Relaxed structures: KMgAs

One point defect at a time was put into KMgAs: K vacancy; As vacancy. The perfect cell has 24 atoms. Its lattice was held, and the atoms relaxed.

A neutral K vacancy in KMgAs (P4/nmm), 24-atom cell, spin-polarized, relaxed in PBE (VASP):
{"group": "I4mm", "cell": {"a": 9.154, "c": 15.737}, "sites": [["As", "2a", 0, 0, 0.1574], ["As", "2a", 0, 0, 0.6525], ["As", "4b", 0, 0.5, 0.1558], ["As", "8c", 0.2487, 0.2487, 0.3455], ["K", "2a", 0, 0, 0.4297], ["K", "4b", 0, 0.5, 0.4281], ["K", "8c", 0.2389, 0.2389, 0.067], ["Mg", "8d", 0, 0.2455, 0.7526], ["Mg", "8d", 0, 0.2493, 0.251]]}

A neutral As vacancy in KMgAs (P4/nmm), 24-atom cell, relaxed in PBE (VASP):
{"group": "I4mm", "cell": {"a": 9.154, "c": 15.737}, "sites": [["As", "2a", 0, 0, 0.6554], ["As", "4b", 0, 0.5, 0.154], ["As", "8c", 0.2497, 0.2497, 0.8458], ["K", "2a", 0, 0, 0.4266], ["K", "2a", 0, 0, 0.9276], ["K", "4b", 0, 0.5, 0.4281], ["K", "8c", 0.2443, 0.2443, 0.5715], ["Mg", "8d", 0, 0.2466, 0.2502], ["Mg", "8d", 0, 0.2509, 0.7505]]}
